Computed properties of In2Al2Se3Te (Pm)

In2Al2Se3Te was modelled from In2Ga2Se3Te (Pm; itself made from InSe by substitution) by replacing Ga by Al.

The geometry is from r2SCAN+D3(BJ) (VASP, 450 eV cutoff) under symmetry constraints. Values from the hybrid HSE06+D3(BJ) (VASP) and rev-vdW-DF2 (VASP) follow a separate relaxation.

Computing times, on virtual CPUs of a shared Intel Xeon server
Method | k-points | One run
r2SCAN+D3(BJ) (VASP) | 4×6×3 | not given
rev-vdW-DF2 (VASP) | 4×6×3 | not given
rSCAN (GPAW) | 4×6×3 | 5.2 min on 2 CPUs
HSE06+D3(BJ) (VASP) | 3×4×2 | not given
One run is the wall time to compute the 8-atom cell from scratch, at fixed geometry with those k-points, plus any analysis of its bands, orbitals and charges, which differs between methods. Semilocal runs correct the energies, forces and stresses of HSE06+D3(BJ) (VASP) for a coarse k-mesh, and a single run's time leaves them out.

Spin-orbit coupling is left out of the properties listed below, though the crystal holds Te. HSE06+D3(BJ) (VASP): In tests on layered crystals, this functional made a layer's own lattice about 1% too small, and put the layers about 3% too close. The HSE06+D3(BJ) k-mesh is coarse, which can put its gap about 0.05 eV off.

data_In2Al2Se3Te
_symmetry_space_group_name_H-M 'Pm'
_symmetry_Int_Tables_number 6
_cell_length_a 6.826
_cell_length_b 3.923
_cell_length_c 8.847
_cell_angle_alpha 90
_cell_angle_beta 104.88
_cell_angle_gamma 90
loop_
_atom_site_label
_atom_site_fract_x
_atom_site_fract_y
_atom_site_fract_z
Al1 0.1127 0 0.3574
Al2 0.4987 0.5 0.9859
Se1 0.6254 0 0.8779
Se2 0.8247 0 0.4674
Se3 0.3178 0.5 0.4647
In1 0.0167 0 0.0456
In2 0.6056 0.5 0.2993
Te1 0.1138 0.5 0.848

At 0 K, rev-vdW-DF2 finds no imaginary vibration at the zone centre.

Property | r2SCAN+D3(BJ) | HSE06+D3(BJ) | rev-vdW-DF2
Band gap (eV) | 1.35 | 1.49 | 0.82
Formation energy (eV/atom) | −0.669 | −0.616 | −0.544
Volume per atom (Å³) | 28.63 | 27.07 | 28.80
Bulk modulus (GPa) | 25 | n/a | 25
Harmonic-mean electron mass (m_e) | 0.332 | n/a | 0.179
Harmonic-mean hole mass (m_e) | 0.38 | n/a | 0.27

In r2SCAN+D3(BJ) the gap is direct; the conduction edge is mainly Se p, Se s and Al s. AK13 in the program VASP disagrees on the band gap, giving 2.17 eV.